Relaxed structures: GaAl2N3

A uniaxial stress strained GaAl2N3 along [010]. Positive strain is tensile. Indices refer to the conventional cell of the ordered crystal (Pm). On the cubic axes of the simpler crystal in which Al and Ga aren't told apart, [010] is of the type <110>. The atoms and the rest of the lattice relaxed, so that the only stress is the imposed one.

GaAl2N3 (Pm), relaxed in PBE (VASP):
{"group": "Pm", "cell": {"a": 5.446, "b": 3.149, "c": 7.708, "beta": 90.11}, "sites": [["Al", "1a", 0.6666, 0, 0.3332], ["Al", "1b", 0.1671, 0.5, 0.3332], ["Al", "1b", 0.5006, 0.5, 0.0027], ["Al", "1b", 0.8322, 0.5, 0.6641], ["Ga", "1a", 0.3349, 0, 0.6667], ["Ga", "1a", 0.9985, 0, 0.0001], ["N", "1a", 0.3415, 0, 0.9222], ["N", "1a", 0.6747, 0, 0.58], ["N", "1a", 0.9999, 0, 0.2559], ["N", "1b", 0.1595, 0.5, 0.5798], ["N", "1b", 0.5004, 0.5, 0.2511], ["N", "1b", 0.8242, 0.5, 0.911]]}

GaAl2N3 (Pm), -0.5% uniaxial strain along [010], relaxed in PBE (VASP):
{"group": "Pm", "cell": {"a": 5.455, "b": 3.133, "c": 7.712, "beta": 90.07}, "sites": [["Al", "1a", 0.6668, 0, 0.6667], ["Al", "1b", 0.1673, 0.5, 0.6667], ["Al", "1b", 0.5008, 0.5, 0.9972], ["Al", "1b", 0.8325, 0.5, 0.3358], ["Ga", "1a", 0.3352, 0, 0.3332], ["Ga", "1a", 0.9987, 0, 0.9998], ["N", "1a", 0.3412, 0, 0.0779], ["N", "1a", 0.6745, 0, 0.4201], ["N", "1a", 0.9996, 0, 0.7442], ["N", "1b", 0.1594, 0.5, 0.4202], ["N", "1b", 0.5002, 0.5, 0.749], ["N", "1b", 0.8241, 0.5, 0.0891]]}

GaAl2N3 (Pm), +0.5% uniaxial strain along [010], relaxed in PBE (VASP):
{"group": "Pm", "cell": {"a": 5.436, "b": 3.165, "c": 7.703, "beta": 90.31}, "sites": [["Al", "1a", 0.6664, 0, 0.3331], ["Al", "1b", 0.1669, 0.5, 0.3331], ["Al", "1b", 0.5005, 0.5, 0.0026], ["Al", "1b", 0.832, 0.5, 0.664], ["Ga", "1a", 0.3347, 0, 0.6666], ["Ga", "1a", 0.9982, 0, 0.9999], ["N", "1a", 0.0001, 0, 0.256], ["N", "1a", 0.3417, 0, 0.9224], ["N", "1a", 0.6749, 0, 0.5801], ["N", "1b", 0.1596, 0.5, 0.5799], ["N", "1b", 0.5005, 0.5, 0.2512], ["N", "1b", 0.8244, 0.5, 0.911]]}

GaAl2N3 (Pm), +1% uniaxial strain along [010], relaxed in PBE (VASP):
{"group": "Pm", "cell": {"a": 5.426, "b": 3.18, "c": 7.698, "beta": 90.5}, "sites": [["Al", "1a", 0.6662, 0, 0.3331], ["Al", "1b", 0.1667, 0.5, 0.333], ["Al", "1b", 0.5003, 0.5, 0.0025], ["Al", "1b", 0.8318, 0.5, 0.6638], ["Ga", "1a", 0.3345, 0, 0.6665], ["Ga", "1a", 0.998, 0, 0.9998], ["N", "1a", 0.0003, 0, 0.2561], ["N", "1a", 0.342, 0, 0.9225], ["N", "1a", 0.6751, 0, 0.5802], ["N", "1b", 0.1598, 0.5, 0.58], ["N", "1b", 0.5007, 0.5, 0.2513], ["N", "1b", 0.8245, 0.5, 0.9111]]}

GaAl2N3 (Pm), +1% uniaxial strain along [010], other dimensions held, relaxed in PBE (VASP):
{"group": "Pm", "cell": {"a": 5.446, "b": 3.18, "c": 7.708, "beta": 90.11}, "sites": [["Al", "1a", 0.6662, 0, 0.3331], ["Al", "1b", 0.1667, 0.5, 0.333], ["Al", "1b", 0.5002, 0.5, 0.0025], ["Al", "1b", 0.8317, 0.5, 0.6639], ["Ga", "1a", 0.3343, 0, 0.6665], ["Ga", "1a", 0.998, 0, 0.9998], ["N", "1a", 0.0004, 0, 0.2561], ["N", "1a", 0.342, 0, 0.9225], ["N", "1a", 0.6751, 0, 0.5803], ["N", "1b", 0.1598, 0.5, 0.58], ["N", "1b", 0.5008, 0.5, 0.2513], ["N", "1b", 0.8246, 0.5, 0.9112]]}
